Sr2HfFeO6 (Fm-3m)

The starting structure is that of Sr2ZrFeO6 (Fm-3m), with Zr replaced by Hf.

Quantum ESPRESSO relaxed the cell in LDA, with GBRV 1.5 ultrasoft LDA pseudopotentials, cutoffs of 45 Ry for the orbitals and 360 Ry for the density, and Gaussian smearing of 0.1 eV. A copy was also relaxed with the machine-learned potential SevenNet-l3i5.

Computing times, on virtual CPUs of a shared server
Method | k-points | One run
LDA (Quantum ESPRESSO) | 8×8×8 | 1.9 min on 8 CPUs
LAK (VASP) | 8×8×8 | not given
SevenNet-l3i5 | n/a | 1.6 s on 1 CPU
One run is the wall time to compute the 10-atom cell from scratch, at fixed geometry with those k-points, plus any analysis of its bands, orbitals and charges, which differs between methods.

A machine-learned potential finds that this structure, once disturbed, distorts and gains at least 8 meV per atom. The density of states is a broadened average over interpolated bands, and can be 20% or more from the value at the Fermi level itself. LDA often misses the gap of magnetic compounds like this one. Bulk Sr2HfFeO6 was computed with parallel spins. At its relaxed geometry under LDA, one antiparallel start ends about 110 meV per magnetic atom higher, and no other order was tried.

Property | Method and value
Formation energy (eV/atom) | LDA gives −3.071
Spin moment per atom (μB) | LDA gives 0.20
Volume per atom (Å³) | LDA gives 11.56, SevenNet-l3i5 gives 13.03
Density of states at E_F (states/eV per atom) | LDA gives 0.33

It has no band gap in LDA, and the states at the Fermi level are mainly Fe d.

At 0 K, SevenNet-l3i5 finds it unstable against strain.

data_Sr2HfFeO6
_symmetry_space_group_name_H-M 'Fm-3m'
_symmetry_Int_Tables_number 225
_cell_length_a 7.733
_cell_length_b 7.733
_cell_length_c 7.733
_cell_angle_alpha 90
_cell_angle_beta 90
_cell_angle_gamma 90
loop_
_atom_site_label
_atom_site_fract_x
_atom_site_fract_y
_atom_site_fract_z
O1 0 0 0.2384
Fe1 0 0 0
Sr1 0.25 0.25 0.25
Hf1 0 0 0.5